Relaxed structures: GaAlAsSb

In GaAlAsSb, every Ga atom was replaced by B or In. Each began in the structure of GaAlAsSb, and the atoms and the lattice relaxed within its symmetry.

InAlAsSb (Pm), relaxed in PBEsol (GPAW):
{"group": "Pm", "cell": {"a": 7.47, "b": 4.309, "c": 7.48, "beta": 109.42}, "sites": [["Al", "1b", 0.0058, 0.5, 0.5173], ["Al", "1b", 0.4938, 0.5, 0.9834], ["As", "1a", 0.6155, 0, 0.8847], ["As", "1b", 0.1344, 0.5, 0.8681], ["In", "1a", 0.5053, 0, 0.5139], ["In", "1a", 0.9952, 0, 0.9873], ["Sb", "1a", 0.1164, 0, 0.3827], ["Sb", "1b", 0.6336, 0.5, 0.3626]]}

InAlAsSb (Pm), held on the lattice of GaAlAsSb, relaxed in PBEsol (GPAW):
{"group": "Pm", "cell": {"a": 7.24, "b": 4.181, "c": 7.251, "beta": 109.38}, "sites": [["Al", "1b", 0.0065, 0.5, 0.5189], ["Al", "1b", 0.4912, 0.5, 0.9799], ["As", "1a", 0.6145, 0, 0.8864], ["As", "1b", 0.1332, 0.5, 0.8703], ["In", "1a", 0.5089, 0, 0.5142], ["In", "1a", 0.9938, 0, 0.9886], ["Sb", "1a", 0.1178, 0, 0.384], ["Sb", "1b", 0.6343, 0.5, 0.3578]]}
